Relaxed structures: LaFeSi2

In LaFeSi2, one Si atom in 16 (5-fold site) was replaced by Al, Ge or As. All runs used one cell of 32 atoms, in which the atoms and the lattice relaxed.

LaFeSi2 (Cmcm), relaxed in r2SCAN:
{"group": "Cmcm", "cell": {"a": 4.164, "b": 17.16, "c": 4.038}, "sites": [["Fe", "4c", 0, 0.2501, 0.25], ["La", "4c", 0, 0.1085, 0.75], ["Si", "4c", 0, 0.3081, 0.75], ["Si", "4c", 0, 0.4624, 0.75]]}

Al substituting for Si (5-fold site) in LaFeSi2 (Cmcm), 1 in 16, relaxed in r2SCAN:
32
Lattice="-8.3727 0 -0.0001 4.1863 0 -8.1105 2.0932 -8.5698 4.0553" pbc="T T T"
Si -2.093 -0.647 -7.097
Si 2.093 -0.623 -7.097
Si 0 -5.27 -5.066
Si 4.187 -5.273 -5.066
Fe -2.093 -4.282 -5.074
La -4.177 -1.853 -5.054
La -0.009 -1.855 -5.055
Fe 2.094 -4.326 -5.008
Si -2.093 -3.296 -3.052
La -2.091 -6.711 -3.042
La 2.091 -6.711 -3.041
Fe -4.186 -4.284 -3.041
Fe 0 -4.283 -3.041
Si 2.093 -3.296 -3.031
Si -6.279 -0.638 -3.042
Si -2.094 -0.638 -3.041
Fe -2.094 -4.326 -1.075
Si 0 -7.925 -1.017
Si 4.186 -7.919 -1.014
Si -4.187 -5.273 -1.017
Si 0 -5.27 -1.016
Fe 2.093 -4.282 -1.009
La -4.195 -1.853 -1.029
La 0.009 -1.855 -1.027
La -2.093 -6.684 1.014
La 2.093 -6.711 1.014
Fe -4.251 -4.325 1.013
Fe 0.064 -4.325 1.015
Si -6.279 -3.285 1.014
Al -2.093 -3.254 1.014
Si -4.187 -7.925 3.045
Si 0 -7.919 3.042

Al substituting for Si (5-fold site) in LaFeSi2 (Cmcm), 1 in 16, relaxed in PBEsol:
32
Lattice="-8.2805 0 -0.0001 4.1402 0 -8.0629 2.0702 -8.4582 4.0315" pbc="T T T"
Si -2.07 -0.646 -7.055
Si 2.07 -0.612 -7.055
Si -0.003 -5.232 -5.034
Si 4.143 -5.234 -5.034
Fe 2.07 -4.275 -4.979
Fe -2.07 -4.227 -5.044
La -4.132 -1.824 -5.026
La -0.009 -1.826 -5.027
La -2.068 -6.627 -3.023
La 2.068 -6.627 -3.024
Fe -4.14 -4.223 -3.024
Fe 0 -4.223 -3.024
Si -2.07 -3.221 -3.033
Si 2.07 -3.221 -3.014
Si -6.21 -0.639 -3.025
Si -2.07 -0.639 -3.022
Fe -2.07 -4.275 -1.068
Si 0 -7.813 -1.011
Si 4.14 -7.805 -1.007
Si -4.143 -5.234 -1.013
Si 0.003 -5.232 -1.013
Fe 2.07 -4.227 -1.003
La -4.149 -1.824 -1.021
La 0.009 -1.826 -1.02
La -2.07 -6.606 1.008
La 2.07 -6.628 1.008
Fe -4.203 -4.271 1.007
Fe 0.063 -4.271 1.008
Si -6.21 -3.211 1.008
Al -2.07 -3.195 1.008
Si -4.141 -7.813 3.027
Si 0.001 -7.805 3.023

Ge substituting for Si (5-fold site) in LaFeSi2 (Cmcm), 1 in 16, relaxed in r2SCAN:
32
Lattice="-8.3379 0 -0.0001 4.1689 0 -8.0924 2.0845 -8.5967 4.0462" pbc="T T T"
Si -2.085 -0.651 -7.081
Si 2.084 -0.593 -7.081
Si -0.002 -5.299 -5.057
Si 4.171 -5.299 -5.056
Fe -2.084 -4.297 -5.061
La -4.165 -1.861 -5.051
La -0.004 -1.862 -5.051
Fe 2.084 -4.317 -5.029
La -2.081 -6.73 -3.035
La 2.081 -6.73 -3.035
Fe -4.169 -4.304 -3.035
Fe 0 -4.304 -3.035
Si -2.085 -3.309 -3.041
Si 2.085 -3.309 -3.029
Si -6.254 -0.647 -3.035
Si -2.084 -0.647 -3.034
Si 0.001 -7.957 -1.013
Si 4.168 -7.942 -1.005
Si -4.171 -5.299 -1.013
Si 0.002 -5.299 -1.013
Fe -2.084 -4.317 -1.04
Fe 2.084 -4.297 -1.008
La -4.173 -1.861 -1.019
La 0.004 -1.862 -1.018
La -2.084 -6.737 1.012
La 2.084 -6.734 1.012
Fe -4.198 -4.318 1.011
Fe 0.029 -4.318 1.012
Si -6.253 -3.301 1.012
Ge -2.084 -3.249 1.012
Si -4.17 -7.957 3.036
Si 0.001 -7.942 3.028

Ge substituting for Si (5-fold site) in LaFeSi2 (Cmcm), 1 in 16, relaxed in PBEsol:
32
Lattice="-8.247 0 -0.0001 4.1235 0 -8.0458 2.0618 -8.4808 4.0229" pbc="T T T"
Si -2.062 -0.649 -7.04
Si 2.062 -0.59 -7.04
Si -0.003 -5.258 -5.027
Si 4.127 -5.256 -5.026
Fe 2.061 -4.262 -5.001
Fe -2.061 -4.241 -5.033
La -4.12 -1.831 -5.023
La -0.004 -1.832 -5.023
La -2.059 -6.645 -3.017
La 2.059 -6.645 -3.017
Fe -4.124 -4.243 -3.017
Fe 0 -4.244 -3.017
Si -2.062 -3.233 -3.023
Si 2.062 -3.233 -3.011
Si -6.185 -0.648 -3.017
Si -2.062 -0.648 -3.017
Si 0.001 -7.841 -1.006
Si 4.123 -7.827 -0.998
Si -4.127 -5.256 -1.008
Si 0.003 -5.258 -1.008
Fe -2.061 -4.262 -1.034
Fe 2.061 -4.241 -1.002
La -4.127 -1.831 -1.012
La 0.004 -1.832 -1.012
La -2.062 -6.65 1.006
La 2.062 -6.649 1.006
Fe -4.151 -4.259 1.006
Fe 0.027 -4.259 1.006
Si -6.185 -3.225 1.006
Ge -2.062 -3.18 1.006
Si -4.124 -7.841 3.018
Si 0.001 -7.827 3.009

As substituting for Si (5-fold site) in LaFeSi2 (Cmcm), 1 in 16, relaxed in r2SCAN:
32
Lattice="-8.3159 0 0.0002 4.1581 0 -8.0742 2.0789 -8.6266 4.037" pbc="T T T"
Si -2.079 -0.657 -7.065
Si 2.079 -0.555 -7.065
Fe -2.078 -4.31 -5.052
Si -0.009 -5.327 -5.043
Si 4.167 -5.328 -5.042
Fe 2.078 -4.329 -5.034
La -4.161 -1.865 -5.045
La 0.003 -1.865 -5.045
La -2.073 -6.749 -3.026
La 2.073 -6.749 -3.029
Fe -4.158 -4.319 -3.028
Fe 0 -4.319 -3.028
Si -2.079 -3.319 -3.034
Si 2.079 -3.319 -3.021
Si -6.239 -0.652 -3.026
Si -2.077 -0.652 -3.03
Si 0.002 -7.991 -1.01
Si 4.156 -7.96 -0.996
Si -4.167 -5.328 -1.013
Si 0.009 -5.327 -1.013
Fe -2.078 -4.329 -1.021
Fe 2.078 -4.31 -1.003
La -4.155 -1.865 -1.011
La -0.003 -1.865 -1.01
La -2.079 -6.777 1.009
La 2.079 -6.755 1.009
Fe -4.168 -4.327 1.01
Fe 0.01 -4.327 1.009
Si -6.237 -3.308 1.009
As -2.079 -3.296 1.009
Si -4.16 -7.991 3.029
Si 0.002 -7.96 3.015

As substituting for Si (5-fold site) in LaFeSi2 (Cmcm), 1 in 16, relaxed in PBEsol:
32
Lattice="-8.2254 0 0.0001 4.1128 0 -8.028 2.0563 -8.5054 4.014" pbc="T T T"
Si -2.056 -0.653 -7.024
Si 2.056 -0.567 -7.024
Si -0.007 -5.282 -5.015
Si 4.12 -5.279 -5.015
Fe -2.055 -4.252 -5.024
Fe 2.056 -4.267 -5.007
La -4.115 -1.834 -5.016
La 0.002 -1.835 -5.016
La -2.052 -6.662 -3.01
La 2.052 -6.662 -3.011
Fe -4.113 -4.255 -3.01
Fe 0 -4.257 -3.01
Si -2.056 -3.24 -3.017
Si 2.056 -3.24 -3.004
Si -6.171 -0.653 -3.007
Si -2.054 -0.653 -3.014
Si 0.001 -7.867 -1.004
Si 4.111 -7.846 -0.989
Si -4.12 -5.279 -1.006
Si 0.007 -5.282 -1.006
Fe -2.056 -4.267 -1.014
Fe 2.055 -4.252 -0.997
La -4.11 -1.834 -1.005
La -0.002 -1.835 -1.005
La -2.056 -6.685 1.004
La 2.056 -6.668 1.003
Fe -4.121 -4.261 1.004
Fe 0.009 -4.261 1.003
Si -6.169 -3.23 1.004
As -2.056 -3.216 1.004
Si -4.114 -7.867 3.011
Si 0.002 -7.846 2.996
